Relaxed structures: YSc2N3

In YSc2N3, every Sc atom was replaced by Al or Ga. Each began in the structure of YSc2N3, and the atoms and the lattice relaxed within its symmetry.

YSc2N3 (P21/m), relaxed in LDA (VASP):
{"group": "P2_1/m", "cell": {"a": 5.608, "b": 3.23, "c": 7.908, "beta": 90.0}, "sites": [["N", "2e", 0.0937, 0.25, 0.158], ["N", "2e", 0.2653, 0.75, 0.4958], ["N", "2e", 0.425, 0.25, 0.838], ["Sc", "2e", 0.2556, 0.75, 0.003], ["Sc", "2e", 0.4184, 0.25, 0.3313], ["Y", "2e", 0.0848, 0.25, 0.6714]]}

YSc2N3 (P21/m), relaxed in r2SCAN+SOC (our DFT code):
{"group": "P2_1/m", "cell": {"a": 5.694, "b": 3.278, "c": 8.026, "beta": 90.0}, "sites": [["N", "2e", 0.0941, 0.25, 0.1585], ["N", "2e", 0.2651, 0.75, 0.4961], ["N", "2e", 0.425, 0.25, 0.8379], ["Sc", "2e", 0.2564, 0.75, 0.0044], ["Sc", "2e", 0.4186, 0.25, 0.3322], ["Y", "2e", 0.0849, 0.25, 0.672]]}

YAl2N3 (P21/m), relaxed in r2SCAN (our DFT code):
{"group": "P2_1/m", "cell": {"a": 5.659, "b": 3.047, "c": 7.517, "beta": 92.56}, "sites": [["Al", "2e", 0.301, 0.25, 0.9729], ["Al", "2e", 0.4201, 0.75, 0.6538], ["N", "2e", 0.1548, 0.75, 0.8366], ["N", "2e", 0.2865, 0.25, 0.5053], ["N", "2e", 0.4109, 0.75, 0.1515], ["Y", "2e", 0.0823, 0.75, 0.3118]]}

YAl2N3 (P21/m), relaxed in PBEsol (our DFT code):
{"group": "P2_1/m", "cell": {"a": 5.57, "b": 3.05, "c": 7.5, "beta": 92.05}, "sites": [["Al", "2e", 0.2915, 0.25, 0.979], ["Al", "2e", 0.4208, 0.75, 0.6573], ["N", "2e", 0.1431, 0.75, 0.8426], ["N", "2e", 0.2831, 0.25, 0.5068], ["N", "2e", 0.4172, 0.75, 0.1544], ["Y", "2e", 0.0817, 0.75, 0.3142]]}

YAl2N3 (P21/m), relaxed in r2SCAN+SOC (our DFT code):
{"group": "P2_1/m", "cell": {"a": 5.66, "b": 3.047, "c": 7.517, "beta": 92.57}, "sites": [["Al", "2e", 0.301, 0.25, 0.9729], ["Al", "2e", 0.4201, 0.75, 0.6537], ["N", "2e", 0.1549, 0.75, 0.8366], ["N", "2e", 0.2865, 0.25, 0.5052], ["N", "2e", 0.4108, 0.75, 0.1515], ["Y", "2e", 0.0823, 0.75, 0.3118]]}

YGa2N3 (P21/m), unstable to distortion according to a learned potential, relaxed in PBEsol (our DFT code):
{"group": "P2_1/m", "cell": {"a": 5.686, "b": 3.166, "c": 8.542, "beta": 90.2}, "sites": [["Ga", "2e", 0.3226, 0.25, 0.9394], ["Ga", "2e", 0.3658, 0.75, 0.5989], ["N", "2e", 0.1818, 0.75, 0.7819], ["N", "2e", 0.2907, 0.25, 0.459], ["N", "2e", 0.3323, 0.75, 0.089], ["Y", "2e", 0.1003, 0.75, 0.2857]]}

YGa2N3 (P21/m), unstable to distortion according to a learned potential, relaxed in LDA (VASP):
{"group": "P2_1/m", "cell": {"a": 5.636, "b": 3.141, "c": 8.422, "beta": 90.28}, "sites": [["Ga", "2e", 0.3204, 0.25, 0.9415], ["Ga", "2e", 0.3688, 0.75, 0.6016], ["N", "2e", 0.1822, 0.75, 0.7846], ["N", "2e", 0.2897, 0.25, 0.4623], ["N", "2e", 0.3354, 0.75, 0.0924], ["Y", "2e", 0.0985, 0.75, 0.2878]]}

YGa2N3 (P21/m), unstable to distortion according to a learned potential, relaxed in r2SCAN+SOC (our DFT code):
{"group": "P2_1/m", "cell": {"a": 5.71, "b": 3.17, "c": 8.617, "beta": 90.04}, "sites": [["Ga", "2e", 0.3258, 0.75, 0.0627], ["Ga", "2e", 0.3633, 0.25, 0.4046], ["N", "2e", 0.1851, 0.25, 0.221], ["N", "2e", 0.2929, 0.75, 0.5429], ["N", "2e", 0.3298, 0.25, 0.9149], ["Y", "2e", 0.101, 0.25, 0.7169]]}

YGa2N3 (P21/m), unstable to distortion according to a learned potential, relaxed in PBE (CP2K):
{"group": "P2_1/m", "cell": {"a": 5.773, "b": 3.212, "c": 8.727, "beta": 90.27}, "sites": [["Ga", "2e", 0.3253, 0.25, 0.9373], ["Ga", "2e", 0.361, 0.75, 0.5955], ["N", "2e", 0.1791, 0.75, 0.7774], ["N", "2e", 0.2935, 0.25, 0.4539], ["N", "2e", 0.3295, 0.75, 0.0847], ["Y", "2e", 0.1041, 0.75, 0.2823]]}

YAl2N3 (P21/m), held on the lattice of YSc2N3, relaxed in r2SCAN (our DFT code):
{"group": "P2_1/m", "cell": {"a": 5.694, "b": 3.278, "c": 8.027, "beta": 90.0}, "sites": [["Al", "2e", 0.3282, 0.75, 0.0492], ["Al", "2e", 0.3842, 0.25, 0.3931], ["N", "2e", 0.1844, 0.25, 0.2096], ["N", "2e", 0.2964, 0.75, 0.5219], ["N", "2e", 0.349, 0.25, 0.8996], ["Y", "2e", 0.0831, 0.25, 0.7058]]}

YAl2N3 (P21/m), held on the lattice of YSc2N3, relaxed in PBEsol (our DFT code):
{"group": "P2_1/m", "cell": {"a": 5.65, "b": 3.254, "c": 7.967, "beta": 90.0}, "sites": [["Al", "2e", 0.32, 0.25, 0.0427], ["Al", "2e", 0.3927, 0.75, 0.3821], ["N", "2e", 0.178, 0.75, 0.1996], ["N", "2e", 0.2917, 0.25, 0.5146], ["N", "2e", 0.3587, 0.75, 0.8884], ["Y", "2e", 0.0809, 0.75, 0.6998]]}

YAl2N3 (P21/m), held on the lattice of YSc2N3, relaxed in r2SCAN+SOC (our DFT code):
{"group": "P2_1/m", "cell": {"a": 5.694, "b": 3.278, "c": 8.026, "beta": 90.0}, "sites": [["Al", "2e", 0.3281, 0.75, 0.0492], ["Al", "2e", 0.3843, 0.25, 0.393], ["N", "2e", 0.1844, 0.25, 0.2096], ["N", "2e", 0.2964, 0.75, 0.5219], ["N", "2e", 0.3491, 0.25, 0.8996], ["Y", "2e", 0.0831, 0.25, 0.7058]]}
